CuMg3O4 (R-3m)

CuMg3O4 was built from CdZn3O4 (R-3m; itself made from ZnO by substitution) by replacing Zn by Mg, then replacing Cd by Cu.

The geometry is from r2SCAN (VASP, 520 eV cutoff) under symmetry constraints. Values from PBEsol (Quantum ESPRESSO) and the machine-learned potential SevenNet-0 follow a separate relaxation.

Computing times, on virtual CPUs of a shared AMD EPYC server
Method | k-points | One run
r2SCAN (VASP) | 13×13×13 | not given
PBEsol (Quantum ESPRESSO) | 13×13×13 | 7.5 min on 16 CPUs
MS-PBEl (VASP) | 13×13×13 | not given
HSE06 (VASP) | 7×7×7 | not given
SevenNet-0 | n/a | under 1 s on 1 CPU
PBEsol+DMFT (w2dynamics) | 14×14×14 | not given
One run is the wall time to compute the 8-atom cell from scratch, at fixed geometry with those k-points, plus any analysis of its bands, orbitals and charges, which differs between methods. DMFT's k-points and times are for primitive cells, which can have fewer atoms, and one run covers its bands and all the iterations of its loop.

A machine-learned potential finds that this structure, once disturbed, distorts and gains at least 39 meV per atom. The density of states is a broadened average over interpolated bands, and can be 20% or more from the value at the Fermi level itself. The spins were started parallel, and another order may lie lower.

Trigonal, R-3m (No. 166, hexagonal axes), with a = 2.975 Å, c = 29.074 Å
O 6c (0, 0, 0.3749), 6c (0, 0, 0.1236)
Mg 3a (0, 0, 0), 6c (0, 0, 1/4)
Cu 3b (0, 0, 1/2)

Formation energy (eV/atom): r2SCAN gives −2.390, PBEsol gives −2.149, SevenNet-0 gives −2.125
Spin moment per atom (μB): r2SCAN gives 0.13, PBEsol gives 0.12
Volume per atom (Å³): r2SCAN gives 9.28, PBEsol gives 9.37, SevenNet-0 gives 9.66
Density of states at E_F (states/eV per atom): r2SCAN gives 0.52, PBEsol gives 0.51

It has no band gap in r2SCAN, and the states at the Fermi level are mainly Cu d and O p. Dynamical mean-field theory (PBEsol+DMFT in w2dynamics; U = 9.4 eV and J = 0.98 eV on Cu d; a static U of 8 eV on O p) describes the paramagnet at 600 K. Such results depend on U and J, and a gap is typically 0.6 eV off. The paramagnet is an insulator, whose states are 39% Cu d just below the gap and 93% just above. It has a gap of about 4.7 eV and unscreened d moments of up to 0.9 μB.

At 0 K, SevenNet-0 finds it unstable, with imaginary vibration at the zone centre (down to 94i cm⁻¹).